Relaxed structures: La4Pd3O8

Biaxial strain was applied to La4Pd3O8 in the (001) plane. Positive strain is tensile. The atoms and the rest of the lattice relaxed, so that the only stress is the imposed one.

La4Pd3O8 (I4/mmm), -0.8% biaxial strain in the (001) plane, relaxed in r2SCAN:
{"group": "I4/mmm", "cell": {"a": 4.107, "c": 25.815}, "sites": [["La", "4e", 0, 0, 0.2974], ["La", "4e", 0, 0, 0.4333], ["O", "4c", 0, 0.5, 0], ["O", "4d", 0, 0.5, 0.25], ["O", "8g", 0, 0.5, 0.1256], ["Pd", "2a", 0, 0, 0], ["Pd", "4e", 0, 0, 0.1252]]}

La4Pd3O8 (I4/mmm), -0.8% biaxial strain in the (001) plane, relaxed in PBEsol:
{"group": "I4/mmm", "cell": {"a": 4.068, "c": 25.596}, "sites": [["La", "4e", 0, 0, 0.2976], ["La", "4e", 0, 0, 0.4334], ["O", "4c", 0, 0.5, 0], ["O", "4d", 0, 0.5, 0.25], ["O", "8g", 0, 0.5, 0.1264], ["Pd", "2a", 0, 0, 0], ["Pd", "4e", 0, 0, 0.122]]}

La4Pd3O8 (I4/mmm), -0.8% biaxial strain in the (001) plane, relaxed in HSE06:
{"group": "I4/mmm", "cell": {"a": 4.094, "c": 25.805}, "sites": [["La", "4e", 0, 0, 0.2972], ["La", "4e", 0, 0, 0.4333], ["O", "4c", 0, 0.5, 0], ["O", "4d", 0, 0.5, 0.25], ["O", "8g", 0, 0.5, 0.1252], ["Pd", "2a", 0, 0, 0], ["Pd", "4e", 0, 0, 0.1257]]}

La4Pd3O8 (I4/mmm), +0.8% biaxial strain in the (001) plane, relaxed in r2SCAN:
{"group": "I4/mmm", "cell": {"a": 4.173, "c": 25.58}, "sites": [["La", "4e", 0, 0, 0.2968], ["La", "4e", 0, 0, 0.433], ["O", "4c", 0, 0.5, 0], ["O", "4d", 0, 0.5, 0.25], ["O", "8g", 0, 0.5, 0.1254], ["Pd", "2a", 0, 0, 0], ["Pd", "4e", 0, 0, 0.125]]}

La4Pd3O8 (I4/mmm), +0.8% biaxial strain in the (001) plane, relaxed in PBEsol:
{"group": "I4/mmm", "cell": {"a": 4.134, "c": 25.339}, "sites": [["La", "4e", 0, 0, 0.297], ["La", "4e", 0, 0, 0.4331], ["O", "4c", 0, 0.5, 0], ["O", "4d", 0, 0.5, 0.25], ["O", "8g", 0, 0.5, 0.1259], ["Pd", "2a", 0, 0, 0], ["Pd", "4e", 0, 0, 0.1227]]}

La4Pd3O8 (I4/mmm), +0.8% biaxial strain in the (001) plane, relaxed in HSE06:
{"group": "I4/mmm", "cell": {"a": 4.16, "c": 25.593}, "sites": [["La", "4e", 0, 0, 0.2966], ["La", "4e", 0, 0, 0.433], ["O", "4c", 0, 0.5, 0], ["O", "4d", 0, 0.5, 0.25], ["O", "8g", 0, 0.5, 0.1251], ["Pd", "2a", 0, 0, 0], ["Pd", "4e", 0, 0, 0.1255]]}

La4Pd3O8 (I4/mmm), +1.6% biaxial strain in the (001) plane, relaxed in r2SCAN:
{"group": "I4/mmm", "cell": {"a": 4.206, "c": 25.471}, "sites": [["La", "4e", 0, 0, 0.2964], ["La", "4e", 0, 0, 0.4329], ["O", "4c", 0, 0.5, 0], ["O", "4d", 0, 0.5, 0.25], ["O", "8g", 0, 0.5, 0.1253], ["Pd", "2a", 0, 0, 0], ["Pd", "4e", 0, 0, 0.1249]]}

La4Pd3O8 (I4/mmm), +1.6% biaxial strain in the (001) plane, relaxed in PBEsol:
{"group": "I4/mmm", "cell": {"a": 4.167, "c": 25.222}, "sites": [["La", "4e", 0, 0, 0.2966], ["La", "4e", 0, 0, 0.433], ["O", "4c", 0, 0.5, 0], ["O", "4d", 0, 0.5, 0.25], ["O", "8g", 0, 0.5, 0.1257], ["Pd", "2a", 0, 0, 0], ["Pd", "4e", 0, 0, 0.1228]]}

La4Pd3O8 (I4/mmm), +1.6% biaxial strain in the (001) plane, relaxed in HSE06:
{"group": "I4/mmm", "cell": {"a": 4.193, "c": 25.498}, "sites": [["La", "4e", 0, 0, 0.2962], ["La", "4e", 0, 0, 0.4328], ["O", "4c", 0, 0.5, 0], ["O", "4d", 0, 0.5, 0.25], ["O", "8g", 0, 0.5, 0.125], ["Pd", "2a", 0, 0, 0], ["Pd", "4e", 0, 0, 0.1254]]}

La4Pd3O8 (I4/mmm), +1.6% biaxial strain in the (001) plane, other dimensions held, relaxed in r2SCAN:
{"group": "I4/mmm", "cell": {"a": 4.206, "c": 25.694}, "sites": [["La", "4e", 0, 0, 0.2964], ["La", "4e", 0, 0, 0.4329], ["O", "4c", 0, 0.5, 0], ["O", "4d", 0, 0.5, 0.25], ["O", "8g", 0, 0.5, 0.1251], ["Pd", "2a", 0, 0, 0], ["Pd", "4e", 0, 0, 0.1247]]}

La4Pd3O8 (I4/mmm), +1.6% biaxial strain in the (001) plane, other dimensions held, relaxed in PBEsol:
{"group": "I4/mmm", "cell": {"a": 4.167, "c": 25.462}, "sites": [["La", "4e", 0, 0, 0.2966], ["La", "4e", 0, 0, 0.433], ["O", "4c", 0, 0.5, 0], ["O", "4d", 0, 0.5, 0.25], ["O", "8g", 0, 0.5, 0.1256], ["Pd", "2a", 0, 0, 0], ["Pd", "4e", 0, 0, 0.1224]]}

La4Pd3O8 (I4/mmm), +1.6% biaxial strain in the (001) plane, other dimensions held, relaxed in HSE06:
{"group": "I4/mmm", "cell": {"a": 4.193, "c": 25.694}, "sites": [["La", "4e", 0, 0, 0.2962], ["La", "4e", 0, 0, 0.4328], ["O", "4c", 0, 0.5, 0], ["O", "4d", 0, 0.5, 0.25], ["O", "8g", 0, 0.5, 0.1248], ["Pd", "2a", 0, 0, 0], ["Pd", "4e", 0, 0, 0.1252]]}
